Relaxed structures: Ge4S7O

In Ge4S7O, every Ge atom was replaced by Si, Ti or Sn. Each began in the structure of Ge4S7O, and the atoms and the lattice relaxed within its symmetry.

Ge4S7O (P1), relaxed in PBEsol (doubtful: the result may have an error that comes from the set-up or the analysis):
12
Lattice="5.7903 0.0703 0.0243 0.0694 5.7725 -0.1443 0.0345 -0.2094 8.0592" pbc="T T T"
S 1.632 1.713 1.94
Ge 2.017 3.921 1.884
S 4.25 4.244 1.95
S 1.356 4.756 3.82
Ge 4.899 4.832 3.969
O 4.461 0.791 4.469
Ge 3.906 1.656 5.912
S 4.303 3.863 5.874
S 1.652 1.551 6.031
S 4.546 1.048 7.942
S 1.393 4.334 7.923
Ge 1.002 0.779 8.009

Ge4S7O (P1), relaxed in HISS (doubtful: the result may have an error that comes from the set-up or the analysis):
12
Lattice="5.8421 0.0653 0.0264 0.0644 5.8182 -0.1494 0.0379 -0.2168 8.1154" pbc="T T T"
S 1.394 4.66 -0.102
S 1.636 1.802 1.898
Ge 1.995 3.991 1.89
S 4.202 4.305 2.001
S 1.282 4.782 3.794
Ge 4.907 4.823 3.992
O 4.476 0.679 4.591
S 4.375 3.795 5.853
Ge 3.969 1.621 5.963
S 1.745 1.547 6.112
S 4.665 1.069 7.963
Ge 1.041 0.817 8.056

Si4S7O (P1), relaxed in PBEsol (doubtful: the result may have an error that comes from the set-up or the analysis):
12
Lattice="5.6461 0.0695 0.0205 0.0684 5.6609 -0.1528 0.0295 -0.2229 7.8386" pbc="T T T"
S 1.346 4.543 -0.117
S 1.587 1.766 1.831
Si 1.933 3.888 1.814
S 4.071 4.208 1.917
S 1.245 4.659 3.66
Si 4.74 4.72 3.849
O 4.306 0.604 4.485
S 4.236 3.645 5.616
Si 3.838 1.546 5.736
S 1.679 1.519 5.901
S 4.498 1.052 7.689
Si 1 0.783 7.775

Si4S7O (P1), relaxed in r2SCAN (doubtful: the result may have an error that comes from the set-up or the analysis):
12
Lattice="5.7209 0.0719 0.0215 0.0711 5.7143 -0.1617 0.0312 -0.236 7.8866" pbc="T T T"
S 1.374 4.624 -0.096
S 1.605 1.82 1.816
Si 1.944 3.94 1.824
S 4.074 4.271 1.948
S 1.21 4.692 3.654
Si 4.788 4.748 3.868
O 4.358 0.56 4.547
S 4.296 3.629 5.605
Si 3.907 1.533 5.769
S 1.755 1.507 5.958
S 4.612 1.067 7.71
Si 1.032 0.793 7.819

Si4S7O (P1), relaxed in HISS (doubtful: the result may have an error that comes from the set-up or the analysis):
12
Lattice="5.6923 0.0646 0.0246 0.0636 5.6888 -0.1647 0.0357 -0.2392 7.8872" pbc="T T T"
S 1.369 4.616 -0.09
S 1.593 1.824 1.798
Si 1.924 3.93 1.817
S 4.039 4.251 1.96
S 1.188 4.682 3.629
Si 4.753 4.709 3.87
O 4.329 0.523 4.575
S 4.294 3.584 5.595
Si 3.892 1.508 5.776
S 1.756 1.493 5.972
S 4.598 1.054 7.706
Si 1.031 0.791 7.819

Sn4S7O (P1), relaxed in PBEsol (doubtful: the result may have an error that comes from the set-up or the analysis):
12
Lattice="6.031 0.0441 0.0205 0.0436 6.011 -0.1459 0.0291 -0.2047 8.6959" pbc="T T T"
Sn 2.135 4.023 2.029
S 1.707 1.636 2.111
S 4.549 4.364 2.081
S 1.534 4.93 4.166
Sn 5.138 5.071 4.282
O 4.674 0.97 4.775
S 1.566 1.55 6.442
Sn 3.989 1.818 6.405
S 4.424 4.194 6.399
S 1.405 4.381 8.523
Sn 0.964 0.766 8.636
S 4.581 1.092 8.618

Sn4S7O (P1), relaxed in r2SCAN (doubtful: the result may have an error that comes from the set-up or the analysis):
12
Lattice="6.1572 0.0648 0.0212 0.0641 6.14 -0.1393 0.0298 -0.1986 8.7317" pbc="T T T"
Sn 2.168 4.151 2.046
S 1.732 1.768 2.104
S 4.578 4.484 2.114
S 1.501 5.028 4.169
Sn 5.236 5.158 4.302
O 4.754 0.908 4.84
Sn 4.102 1.836 6.427
S 4.547 4.205 6.387
S 1.679 1.631 6.502
S 4.762 1.139 8.626
S 1.475 4.589 8.59
Sn 1.018 0.842 8.672

Sn4S7O (P1), relaxed in HISS (doubtful: the result may have an error that comes from the set-up or the analysis):
12
Lattice="6.1642 0.0522 0.0269 0.0513 6.1637 -0.152 0.0387 -0.2186 8.705" pbc="T T T"
Sn 2.144 4.19 2.019
S 1.732 1.83 2.062
S 4.529 4.5 2.114
S 1.448 5.073 4.099
Sn 5.22 5.122 4.278
O 4.739 0.8 4.893
S 4.579 4.128 6.329
Sn 4.127 1.793 6.423
S 1.731 1.63 6.519
Sn 1.038 0.842 8.646
S 4.815 1.108 8.586
S 1.481 4.64 8.569

Si4S7O (P1), held on the lattice of Ge4S7O, relaxed in PBEsol (doubtful: the result may have an error that comes from the set-up or the analysis):
12
Lattice="5.7905 0.0702 0.0242 0.0692 5.7725 -0.1441 0.0344 -0.2092 8.059" pbc="T T T"
S 1.407 4.699 -0.069
S 1.633 1.868 1.82
Si 1.931 4.01 1.874
S 4.071 4.365 2.039
S 1.177 4.784 3.701
Si 4.812 4.78 3.978
O 4.4 0.53 4.694
S 4.397 3.629 5.732
Si 3.975 1.528 5.919
S 1.809 1.54 6.114
S 4.701 1.111 7.875
Si 1.068 0.852 7.988

Si4S7O (P1), held on the lattice of Ge4S7O, relaxed in r2SCAN (doubtful: the result may have an error that comes from the set-up or the analysis):
12
Lattice="5.865 0.0752 0.023 0.0744 5.8358 -0.1457 0.0328 -0.2119 8.1307" pbc="T T T"
S 1.438 4.793 -0.038
S 1.649 1.932 1.808
Si 1.939 4.074 1.897
S 4.072 4.444 2.091
S 1.14 4.829 3.709
Si 4.856 4.826 4.016
O 4.45 0.491 4.772
S 4.458 3.624 5.734
Si 4.046 1.523 5.966
S 1.884 1.532 6.19
S 4.815 1.143 7.911
Si 1.102 0.877 8.057

Si4S7O (P1), held on the lattice of Ge4S7O, relaxed in HISS (doubtful: the result may have an error that comes from the set-up or the analysis):
12
Lattice="5.842 0.065 0.0265 0.0641 5.8189 -0.1495 0.038 -0.217 8.113" pbc="T T T"
S 1.437 4.799 -0.038
S 1.631 1.946 1.79
Si 1.914 4.072 1.884
S 4.031 4.424 2.096
S 1.107 4.835 3.671
Si 4.821 4.786 4.008
O 4.419 0.442 4.793
S 4.484 3.566 5.709
Si 4.036 1.491 5.959
S 1.891 1.528 6.192
S 4.808 1.127 7.892
Si 1.103 0.877 8.04
